Relaxed structures: CaPtGaAl2

In CaPtGaAl2, every Pt atom was replaced by Cu, Ag or Au. Each began in the structure of CaPtGaAl2, and the atoms and the lattice relaxed within its symmetry.

CaPtGaAl2 (I4mm), relaxed in PBEsol (our DFT code):
{"group": "I4mm", "cell": {"a": 4.146, "c": 11.017}, "sites": [["Al", "4b", 0, 0.5, 0.2492], ["Ca", "2a", 0, 0, 0.9994], ["Ga", "2a", 0, 0, 0.3982], ["Pt", "2a", 0, 0, 0.6243]]}

CaPtGaAl2 (I4mm), relaxed in WC (GPAW):
{"group": "I4mm", "cell": {"a": 4.164, "c": 11.066}, "sites": [["Al", "4b", 0, 0.5, 0.2485], ["Ca", "2a", 0, 0, 0.9996], ["Ga", "2a", 0, 0, 0.3989], ["Pt", "2a", 0, 0, 0.6247]]}

CaPtGaAl2 (I4mm), relaxed in SCAN+rVV10 (VASP):
{"group": "I4mm", "cell": {"a": 4.16, "c": 10.887}, "sites": [["Al", "4b", 0, 0.5, 0.2478], ["Ca", "2a", 0, 0, 0.0006], ["Ga", "2a", 0, 0, 0.3985], ["Pt", "2a", 0, 0, 0.6256]]}

CaPtGaAl2 (I4mm), relaxed in MS2 (GPAW):
{"group": "I4mm", "cell": {"a": 4.175, "c": 11.054}, "sites": [["Al", "4b", 0, 0.5, 0.2485], ["Ca", "2a", 0, 0, 0.9998], ["Ga", "2a", 0, 0, 0.3989], ["Pt", "2a", 0, 0, 0.6246]]}

CaPtGaAl2 (I4mm), relaxed in HSE06 (our DFT code):
{"group": "I4mm", "cell": {"a": 4.182, "c": 11.068}, "sites": [["Al", "4b", 0, 0.5, 0.2482], ["Ca", "2a", 0, 0, 0.9993], ["Ga", "2a", 0, 0, 0.3989], ["Pt", "2a", 0, 0, 0.6258]]}

CaPtGaAl2 (I4mm), relaxed in vdW-DF (SIESTA):
{"group": "I4mm", "cell": {"a": 4.238, "c": 11.368}, "sites": [["Al", "4b", 0, 0.5, 0.2489], ["Ca", "2a", 0, 0, 0.0016], ["Ga", "2a", 0, 0, 0.3964], ["Pt", "2a", 0, 0, 0.6244]]}

CaCuGaAl2 (I4mm), relaxed in PBEsol (our DFT code) (doubtful: two programs disagree under PBEsol):
{"group": "I4mm", "cell": {"a": 4.076, "c": 10.945}, "sites": [["Al", "4b", 0, 0.5, 0.2475], ["Ca", "2a", 0, 0, 0.0034], ["Cu", "2a", 0, 0, 0.6205], ["Ga", "2a", 0, 0, 0.4014]]}

CaCuGaAl2 (I4mm), relaxed in WC (GPAW):
{"group": "I4mm", "cell": {"a": 4.086, "c": 11.027}, "sites": [["Al", "4b", 0, 0.5, 0.247], ["Ca", "2a", 0, 0, 0.0036], ["Cu", "2a", 0, 0, 0.6207], ["Ga", "2a", 0, 0, 0.402]]}

CaCuGaAl2 (I4mm), relaxed in SCAN+rVV10 (VASP):
{"group": "I4mm", "cell": {"a": 4.09, "c": 10.848}, "sites": [["Al", "4b", 0, 0.5, 0.247], ["Ca", "2a", 0, 0, 0.002], ["Cu", "2a", 0, 0, 0.6225], ["Ga", "2a", 0, 0, 0.4018]]}

CaCuGaAl2 (I4mm), relaxed in MS2 (GPAW):
{"group": "I4mm", "cell": {"a": 4.095, "c": 11.042}, "sites": [["Al", "4b", 0, 0.5, 0.2471], ["Ca", "2a", 0, 0, 0.0037], ["Cu", "2a", 0, 0, 0.6205], ["Ga", "2a", 0, 0, 0.4019]]}

CaCuGaAl2 (I4mm), relaxed in HSE06 (our DFT code):
{"group": "I4mm", "cell": {"a": 4.06, "c": 11.389}, "sites": [["Al", "4b", 0, 0.5, 0.2488], ["Ca", "2a", 0, 0, 0.0058], ["Cu", "2a", 0, 0, 0.6169], ["Ga", "2a", 0, 0, 0.4]]}

CaAgGaAl2 (I4mm), relaxed in PBEsol (our DFT code):
{"group": "I4mm", "cell": {"a": 4.112, "c": 11.601}, "sites": [["Ag", "2a", 0, 0, 0.6154], ["Al", "4b", 0, 0.5, 0.2551], ["Ca", "2a", 0, 0, 0.9992], ["Ga", "2a", 0, 0, 0.3955]]}

CaAgGaAl2 (I4mm), relaxed in WC (GPAW):
{"group": "I4mm", "cell": {"a": 4.121, "c": 11.667}, "sites": [["Ag", "2a", 0, 0, 0.6153], ["Al", "4b", 0, 0.5, 0.2544], ["Ca", "2a", 0, 0, 0.9997], ["Ga", "2a", 0, 0, 0.3965]]}

CaAgGaAl2 (I4mm), relaxed in SCAN+rVV10 (VASP):
{"group": "I4mm", "cell": {"a": 4.134, "c": 11.448}, "sites": [["Ag", "2a", 0, 0, 0.6175], ["Al", "4b", 0, 0.5, 0.2543], ["Ca", "2a", 0, 0, 0.9994], ["Ga", "2a", 0, 0, 0.3948]]}

CaAgGaAl2 (I4mm), relaxed in MS2 (GPAW):
{"group": "I4mm", "cell": {"a": 4.129, "c": 11.709}, "sites": [["Ag", "2a", 0, 0, 0.6149], ["Al", "4b", 0, 0.5, 0.2548], ["Ca", "2a", 0, 0, 0.9997], ["Ga", "2a", 0, 0, 0.3961]]}

CaAgGaAl2 (I4mm), relaxed in HSE06 (our DFT code):
{"group": "I4mm", "cell": {"a": 4.108, "c": 11.964}, "sites": [["Ag", "2a", 0, 0, 0.6134], ["Al", "4b", 0, 0.5, 0.2556], ["Ca", "2a", 0, 0, 0.0003], ["Ga", "2a", 0, 0, 0.3953]]}

CaAuGaAl2 (I4mm), relaxed in PBEsol (our DFT code):
{"group": "I4mm", "cell": {"a": 4.142, "c": 11.348}, "sites": [["Al", "4b", 0, 0.5, 0.2532], ["Au", "2a", 0, 0, 0.6186], ["Ca", "2a", 0, 0, 0.0002], ["Ga", "2a", 0, 0, 0.3952]]}

CaAuGaAl2 (I4mm), relaxed in WC (GPAW):
{"group": "I4mm", "cell": {"a": 4.15, "c": 11.45}, "sites": [["Al", "4b", 0, 0.5, 0.2526], ["Au", "2a", 0, 0, 0.6185], ["Ca", "2a", 0, 0, 0.001], ["Ga", "2a", 0, 0, 0.3956]]}

CaAuGaAl2 (I4mm), relaxed in SCAN+rVV10 (VASP):
{"group": "I4mm", "cell": {"a": 4.157, "c": 11.188}, "sites": [["Al", "4b", 0, 0.5, 0.2518], ["Au", "2a", 0, 0, 0.6207], ["Ca", "2a", 0, 0, 0.0008], ["Ga", "2a", 0, 0, 0.3952]]}

CaAuGaAl2 (I4mm), relaxed in MS2 (GPAW):
{"group": "I4mm", "cell": {"a": 4.161, "c": 11.443}, "sites": [["Al", "4b", 0, 0.5, 0.2527], ["Au", "2a", 0, 0, 0.6183], ["Ca", "2a", 0, 0, 0.0011], ["Ga", "2a", 0, 0, 0.3955]]}

CaAuGaAl2 (I4mm), relaxed in HSE06 (our DFT code):
{"group": "I4mm", "cell": {"a": 4.133, "c": 11.647}, "sites": [["Al", "4b", 0, 0.5, 0.2532], ["Au", "2a", 0, 0, 0.6166], ["Ca", "2a", 0, 0, 0.0023], ["Ga", "2a", 0, 0, 0.3951]]}

CaAuGaAl2 (I4mm), relaxed in vdW-DF (SIESTA):
{"group": "I4mm", "cell": {"a": 4.234, "c": 11.764}, "sites": [["Al", "4b", 0, 0.5, 0.2535], ["Au", "2a", 0, 0, 0.6171], ["Ca", "2a", 0, 0, 0.0034], ["Ga", "2a", 0, 0, 0.3929]]}
